Relaxed structures: WVS4

Biaxial strain was applied to WVS4 in the (0001) plane. Positive strain is tensile. The atoms and the rest of the lattice relaxed, so that the only stress is the imposed one.

WVS4 (P-6m2), -0.5% biaxial strain in the (0001) plane, spin-polarized, relaxed in PBE+D3(BJ):
{"group": "P-6m2", "cell": {"a": 3.133, "c": 11.876}, "sites": [["S", "2g", 0, 0, 0.3669], ["S", "2h", "1/3", "2/3", 0.1249], ["V", "1a", 0, 0, 0], ["W", "1d", "1/3", "2/3", 0.5]]}

WVS4 (P-6m2), +0.5% biaxial strain in the (0001) plane, spin-polarized, relaxed in PBE+D3(BJ):
{"group": "P-6m2", "cell": {"a": 3.164, "c": 11.839}, "sites": [["S", "2g", 0, 0, 0.3675], ["S", "2h", "1/3", "2/3", 0.1245], ["V", "1a", 0, 0, 0], ["W", "1d", "1/3", "2/3", 0.5]]}

WVS4 (P-6m2), +1% biaxial strain in the (0001) plane, spin-polarized, relaxed in PBE+D3(BJ):
{"group": "P-6m2", "cell": {"a": 3.18, "c": 11.822}, "sites": [["S", "2g", 0, 0, 0.3678], ["S", "2h", "1/3", "2/3", 0.1244], ["V", "1a", 0, 0, 0], ["W", "1d", "1/3", "2/3", 0.5]]}

WVS4 (P-6m2), +1% biaxial strain in the (0001) plane, other dimensions held, spin-polarized, relaxed in PBE+D3(BJ):
{"group": "P-6m2", "cell": {"a": 3.18, "c": 11.852}, "sites": [["S", "2g", 0, 0, 0.3681], ["S", "2h", "1/3", "2/3", 0.1241], ["V", "1a", 0, 0, 0], ["W", "1d", "1/3", "2/3", 0.5]]}
